Relaxed structures: Mg2Al3GaO8

In Mg2Al3GaO8, every Ga atom was replaced by Sc or In. Each began in the structure of Mg2Al3GaO8, and the atoms and the lattice relaxed within its symmetry.

Mg2Al3GaO8 (Cm), relaxed in r2SCAN (our DFT code):
{"group": "Cm", "cell": {"a": 9.259, "b": 2.799, "c": 9.436, "beta": 90.22}, "sites": [["Al", "2a", 0.1331, 0.5, 0.0761], ["Al", "2a", 0.1357, 0.5, 0.4267], ["Al", "2a", 0.3665, 0, 0.57], ["Ga", "2a", 0.3649, 0, 0.9251], ["Mg", "2a", 0.1124, 0, 0.7451], ["Mg", "2a", 0.3904, 0.5, 0.2487], ["O", "2a", 0.0015, 0, 0.5002], ["O", "2a", 0.0022, 0, 0.0078], ["O", "2a", 0.048, 0.5, 0.2526], ["O", "2a", 0.2208, 0.5, 0.8892], ["O", "2a", 0.2325, 0.5, 0.6089], ["O", "2a", 0.267, 0, 0.1141], ["O", "2a", 0.2701, 0, 0.3906], ["O", "2a", 0.455, 0, 0.7449]]}

Mg2Al3GaO8 (Cm), relaxed in LDA (VASP):
{"group": "Cm", "cell": {"a": 9.2, "b": 2.779, "c": 9.363, "beta": 90.15}, "sites": [["Al", "2a", 0.1325, 0.5, 0.076], ["Al", "2a", 0.1354, 0.5, 0.4267], ["Al", "2a", 0.3671, 0, 0.57], ["Ga", "2a", 0.3651, 0, 0.9249], ["Mg", "2a", 0.1133, 0, 0.7452], ["Mg", "2a", 0.3894, 0.5, 0.2483], ["O", "2a", 0.0018, 0, 0.5005], ["O", "2a", 0.002, 0, 0.0081], ["O", "2a", 0.0471, 0.5, 0.2527], ["O", "2a", 0.2197, 0.5, 0.8886], ["O", "2a", 0.232, 0.5, 0.6095], ["O", "2a", 0.2676, 0, 0.1145], ["O", "2a", 0.2709, 0, 0.3899], ["O", "2a", 0.4559, 0, 0.745]]}

Mg2Al3GaO8 (Cm), relaxed in optPBE-vdW (VASP):
{"group": "Cm", "cell": {"a": 9.373, "b": 2.832, "c": 9.535, "beta": 90.23}, "sites": [["Al", "2a", 0.1328, 0.5, 0.0766], ["Al", "2a", 0.136, 0.5, 0.4265], ["Al", "2a", 0.3667, 0, 0.5698], ["Ga", "2a", 0.3646, 0, 0.9246], ["Mg", "2a", 0.1123, 0, 0.7443], ["Mg", "2a", 0.391, 0.5, 0.2482], ["O", "2a", 0.0019, 0, 0.5004], ["O", "2a", 0.0023, 0, 0.0093], ["O", "2a", 0.0476, 0.5, 0.253], ["O", "2a", 0.2191, 0.5, 0.8889], ["O", "2a", 0.2327, 0.5, 0.6089], ["O", "2a", 0.2668, 0, 0.1147], ["O", "2a", 0.2705, 0, 0.3905], ["O", "2a", 0.4559, 0, 0.7443]]}

Mg2Al3GaO8 (Cm), relaxed in optB88-vdW (SIESTA):
{"group": "Cm", "cell": {"a": 9.407, "b": 2.845, "c": 9.505, "beta": 90.15}, "sites": [["Al", "2a", 0.1331, 0.5, 0.0763], ["Al", "2a", 0.1365, 0.5, 0.4266], ["Al", "2a", 0.3663, 0, 0.5698], ["Ga", "2a", 0.3638, 0, 0.9246], ["Mg", "2a", 0.1106, 0, 0.7447], ["Mg", "2a", 0.3926, 0.5, 0.2477], ["O", "2a", 0.002, 0, 0.5007], ["O", "2a", 0.0022, 0, 0.0093], ["O", "2a", 0.0484, 0.5, 0.253], ["O", "2a", 0.2183, 0.5, 0.8886], ["O", "2a", 0.232, 0.5, 0.6094], ["O", "2a", 0.2675, 0, 0.1148], ["O", "2a", 0.2714, 0, 0.3899], ["O", "2a", 0.4553, 0, 0.7446]]}

Mg2ScAl3O8 (Cm), relaxed in PBEsol (our DFT code):
{"group": "Cm", "cell": {"a": 9.353, "b": 2.838, "c": 9.635, "beta": 90.92}, "sites": [["Al", "2a", 0.1332, 0.5, 0.0833], ["Al", "2a", 0.1362, 0.5, 0.4262], ["Al", "2a", 0.3681, 0, 0.5653], ["Mg", "2a", 0.1129, 0, 0.7338], ["Mg", "2a", 0.3912, 0.5, 0.2518], ["O", "2a", 0.0025, 0, 0.4973], ["O", "2a", 0.0036, 0, 0.0178], ["O", "2a", 0.0465, 0.5, 0.2561], ["O", "2a", 0.214, 0.5, 0.8892], ["O", "2a", 0.2342, 0.5, 0.6061], ["O", "2a", 0.2628, 0, 0.121], ["O", "2a", 0.2698, 0, 0.3918], ["O", "2a", 0.4576, 0, 0.7353], ["Sc", "2a", 0.3676, 0, 0.925]]}

Mg2ScAl3O8 (Cm), relaxed in optPBE-vdW (VASP):
{"group": "Cm", "cell": {"a": 9.442, "b": 2.861, "c": 9.732, "beta": 90.99}, "sites": [["Al", "2a", 0.1328, 0.5, 0.0842], ["Al", "2a", 0.1362, 0.5, 0.4259], ["Al", "2a", 0.3682, 0, 0.5654], ["Mg", "2a", 0.1129, 0, 0.733], ["Mg", "2a", 0.3913, 0.5, 0.252], ["O", "2a", 0.0027, 0, 0.4974], ["O", "2a", 0.0039, 0, 0.0187], ["O", "2a", 0.046, 0.5, 0.2565], ["O", "2a", 0.2135, 0.5, 0.8885], ["O", "2a", 0.2346, 0.5, 0.6058], ["O", "2a", 0.2624, 0, 0.1213], ["O", "2a", 0.2696, 0, 0.3921], ["O", "2a", 0.4584, 0, 0.7347], ["Sc", "2a", 0.3675, 0, 0.9245]]}

Mg2ScAl3O8 (Cm), relaxed in HSE06 (our DFT code):
{"group": "Cm", "cell": {"a": 9.334, "b": 2.831, "c": 9.621, "beta": 90.99}, "sites": [["Al", "2a", 0.1329, 0.5, 0.0838], ["Al", "2a", 0.1366, 0.5, 0.4263], ["Al", "2a", 0.3682, 0, 0.5651], ["Mg", "2a", 0.1122, 0, 0.7321], ["Mg", "2a", 0.3919, 0.5, 0.2519], ["O", "2a", 0.0028, 0, 0.4974], ["O", "2a", 0.0036, 0, 0.0187], ["O", "2a", 0.0467, 0.5, 0.2566], ["O", "2a", 0.2136, 0.5, 0.8893], ["O", "2a", 0.2348, 0.5, 0.6055], ["O", "2a", 0.2623, 0, 0.121], ["O", "2a", 0.2695, 0, 0.3923], ["O", "2a", 0.4578, 0, 0.7347], ["Sc", "2a", 0.367, 0, 0.9251]]}

Mg2Al3InO8 (Cm), unstable to distortion according to a learned potential, relaxed in r2SCAN (our DFT code):
{"group": "Cm", "cell": {"a": 9.434, "b": 2.846, "c": 9.682, "beta": 90.81}, "sites": [["Al", "2a", 0.1314, 0.5, 0.0861], ["Al", "2a", 0.1388, 0.5, 0.4263], ["Al", "2a", 0.3696, 0, 0.5627], ["In", "2a", 0.3653, 0, 0.9217], ["Mg", "2a", 0.1133, 0, 0.7289], ["Mg", "2a", 0.3947, 0.5, 0.2483], ["O", "2a", 0.003, 0, 0.0296], ["O", "2a", 0.0051, 0, 0.4984], ["O", "2a", 0.0483, 0.5, 0.2593], ["O", "2a", 0.2001, 0.5, 0.8886], ["O", "2a", 0.2374, 0.5, 0.6051], ["O", "2a", 0.2614, 0, 0.1223], ["O", "2a", 0.2708, 0, 0.3924], ["O", "2a", 0.4608, 0, 0.7302]]}

Mg2Al3InO8 (Cm), unstable to distortion according to a learned potential, relaxed in PBEsol (our DFT code):
{"group": "Cm", "cell": {"a": 9.456, "b": 2.853, "c": 9.684, "beta": 90.73}, "sites": [["Al", "2a", 0.1315, 0.5, 0.0856], ["Al", "2a", 0.139, 0.5, 0.4263], ["Al", "2a", 0.3697, 0, 0.5626], ["In", "2a", 0.365, 0, 0.9216], ["Mg", "2a", 0.1133, 0, 0.7294], ["Mg", "2a", 0.395, 0.5, 0.248], ["O", "2a", 0.0026, 0, 0.03], ["O", "2a", 0.0053, 0, 0.4987], ["O", "2a", 0.0484, 0.5, 0.2592], ["O", "2a", 0.1992, 0.5, 0.8886], ["O", "2a", 0.2371, 0.5, 0.6054], ["O", "2a", 0.2618, 0, 0.1223], ["O", "2a", 0.2713, 0, 0.3919], ["O", "2a", 0.4609, 0, 0.7305]]}

Mg2Al3InO8 (Cm), unstable to distortion according to a learned potential, relaxed in LDA (VASP):
{"group": "Cm", "cell": {"a": 9.37, "b": 2.824, "c": 9.602, "beta": 90.61}, "sites": [["Al", "2a", 0.131, 0.5, 0.0858], ["Al", "2a", 0.1386, 0.5, 0.4262], ["Al", "2a", 0.3704, 0, 0.5625], ["In", "2a", 0.3654, 0, 0.9212], ["Mg", "2a", 0.1145, 0, 0.7296], ["Mg", "2a", 0.3936, 0.5, 0.2473], ["O", "2a", 0.0023, 0, 0.0306], ["O", "2a", 0.0057, 0, 0.499], ["O", "2a", 0.0473, 0.5, 0.2594], ["O", "2a", 0.1983, 0.5, 0.8882], ["O", "2a", 0.2372, 0.5, 0.6058], ["O", "2a", 0.2619, 0, 0.1225], ["O", "2a", 0.2718, 0, 0.3914], ["O", "2a", 0.4619, 0, 0.7303]]}

Mg2Al3InO8 (Cm), unstable to distortion according to a learned potential, relaxed in optPBE-vdW (VASP):
{"group": "Cm", "cell": {"a": 9.546, "b": 2.878, "c": 9.784, "beta": 90.79}, "sites": [["Al", "2a", 0.1313, 0.5, 0.0865], ["Al", "2a", 0.1391, 0.5, 0.426], ["Al", "2a", 0.3698, 0, 0.5626], ["In", "2a", 0.365, 0, 0.9211], ["Mg", "2a", 0.1133, 0, 0.7284], ["Mg", "2a", 0.3954, 0.5, 0.2475], ["O", "2a", 0.0028, 0, 0.0312], ["O", "2a", 0.0054, 0, 0.4987], ["O", "2a", 0.048, 0.5, 0.2597], ["O", "2a", 0.1985, 0.5, 0.8883], ["O", "2a", 0.2374, 0.5, 0.6053], ["O", "2a", 0.2614, 0, 0.1227], ["O", "2a", 0.2712, 0, 0.3923], ["O", "2a", 0.4616, 0, 0.7297]]}

Mg2Al3InO8 (Cm), unstable to distortion according to a learned potential, relaxed in HSE06 (our DFT code):
{"group": "Cm", "cell": {"a": 9.421, "b": 2.844, "c": 9.666, "beta": 90.87}, "sites": [["Al", "2a", 0.1316, 0.5, 0.0859], ["Al", "2a", 0.1389, 0.5, 0.4264], ["Al", "2a", 0.3695, 0, 0.5627], ["In", "2a", 0.3652, 0, 0.922], ["Mg", "2a", 0.1127, 0, 0.7285], ["Mg", "2a", 0.3952, 0.5, 0.2484], ["O", "2a", 0.003, 0, 0.0289], ["O", "2a", 0.005, 0, 0.4985], ["O", "2a", 0.0482, 0.5, 0.2592], ["O", "2a", 0.2009, 0.5, 0.8888], ["O", "2a", 0.2373, 0.5, 0.6051], ["O", "2a", 0.2615, 0, 0.1223], ["O", "2a", 0.2706, 0, 0.3927], ["O", "2a", 0.4605, 0, 0.7306]]}

Mg2Al3InO8 (Cm), unstable to distortion according to a learned potential, relaxed in optB88-vdW (SIESTA):
{"group": "Cm", "cell": {"a": 9.582, "b": 2.892, "c": 9.76, "beta": 90.75}, "sites": [["Al", "2a", 0.1315, 0.5, 0.0861], ["Al", "2a", 0.1398, 0.5, 0.4259], ["Al", "2a", 0.3698, 0, 0.5623], ["In", "2a", 0.364, 0, 0.9211], ["Mg", "2a", 0.1123, 0, 0.7282], ["Mg", "2a", 0.3968, 0.5, 0.2473], ["O", "2a", 0.0019, 0, 0.0321], ["O", "2a", 0.0058, 0, 0.4989], ["O", "2a", 0.0487, 0.5, 0.2597], ["O", "2a", 0.197, 0.5, 0.8885], ["O", "2a", 0.2371, 0.5, 0.6057], ["O", "2a", 0.2617, 0, 0.1229], ["O", "2a", 0.2723, 0, 0.3916], ["O", "2a", 0.4614, 0, 0.7299]]}

Mg2Al3InO8 (Cm), held on the lattice of Mg2Al3GaO8, relaxed in r2SCAN (our DFT code):
{"group": "Cm", "cell": {"a": 9.259, "b": 2.799, "c": 9.436, "beta": 90.22}, "sites": [["Al", "2a", 0.1308, 0.5, 0.0856], ["Al", "2a", 0.1388, 0.5, 0.4266], ["Al", "2a", 0.3706, 0, 0.5619], ["In", "2a", 0.3654, 0, 0.9214], ["Mg", "2a", 0.1151, 0, 0.7305], ["Mg", "2a", 0.3928, 0.5, 0.2482], ["O", "2a", 0.0022, 0, 0.0302], ["O", "2a", 0.006, 0, 0.4983], ["O", "2a", 0.0475, 0.5, 0.2598], ["O", "2a", 0.1972, 0.5, 0.8875], ["O", "2a", 0.2373, 0.5, 0.6067], ["O", "2a", 0.2618, 0, 0.1233], ["O", "2a", 0.2728, 0, 0.3902], ["O", "2a", 0.4618, 0, 0.7296]]}

Mg2Al3InO8 (Cm), held on the lattice of Mg2Al3GaO8, relaxed in PBEsol (our DFT code):
{"group": "Cm", "cell": {"a": 9.285, "b": 2.808, "c": 9.444, "beta": 90.18}, "sites": [["Al", "2a", 0.1309, 0.5, 0.0852], ["Al", "2a", 0.139, 0.5, 0.4267], ["Al", "2a", 0.3706, 0, 0.5618], ["In", "2a", 0.3651, 0, 0.9212], ["Mg", "2a", 0.115, 0, 0.7309], ["Mg", "2a", 0.3931, 0.5, 0.2479], ["O", "2a", 0.0018, 0, 0.0306], ["O", "2a", 0.0062, 0, 0.4986], ["O", "2a", 0.0475, 0.5, 0.2597], ["O", "2a", 0.1965, 0.5, 0.8875], ["O", "2a", 0.2371, 0.5, 0.607], ["O", "2a", 0.2621, 0, 0.1234], ["O", "2a", 0.2732, 0, 0.3898], ["O", "2a", 0.462, 0, 0.7298]]}

Mg2Al3InO8 (Cm), held on the lattice of Mg2Al3GaO8, relaxed in optPBE-vdW (VASP):
{"group": "Cm", "cell": {"a": 9.373, "b": 2.832, "c": 9.536, "beta": 90.23}, "sites": [["Al", "2a", 0.1307, 0.5, 0.0858], ["Al", "2a", 0.139, 0.5, 0.4264], ["Al", "2a", 0.3707, 0, 0.5618], ["In", "2a", 0.3651, 0, 0.9209], ["Mg", "2a", 0.115, 0, 0.7303], ["Mg", "2a", 0.3934, 0.5, 0.2477], ["O", "2a", 0.002, 0, 0.0314], ["O", "2a", 0.0063, 0, 0.4985], ["O", "2a", 0.0473, 0.5, 0.26], ["O", "2a", 0.1959, 0.5, 0.8874], ["O", "2a", 0.2373, 0.5, 0.6068], ["O", "2a", 0.2618, 0, 0.1236], ["O", "2a", 0.2731, 0, 0.3901], ["O", "2a", 0.4624, 0, 0.7292]]}

Mg2Al3InO8 (Cm), held on the lattice of Mg2Al3GaO8, relaxed in HSE06 (our DFT code):
{"group": "Cm", "cell": {"a": 9.249, "b": 2.796, "c": 9.425, "beta": 90.26}, "sites": [["Al", "2a", 0.1309, 0.5, 0.0855], ["Al", "2a", 0.1388, 0.5, 0.4267], ["Al", "2a", 0.3706, 0, 0.5619], ["In", "2a", 0.3653, 0, 0.9216], ["Mg", "2a", 0.1147, 0, 0.7303], ["Mg", "2a", 0.393, 0.5, 0.2484], ["O", "2a", 0.0021, 0, 0.0296], ["O", "2a", 0.006, 0, 0.4984], ["O", "2a", 0.0475, 0.5, 0.2597], ["O", "2a", 0.1979, 0.5, 0.8877], ["O", "2a", 0.2372, 0.5, 0.6067], ["O", "2a", 0.2618, 0, 0.1232], ["O", "2a", 0.2727, 0, 0.3904], ["O", "2a", 0.4615, 0, 0.73]]}
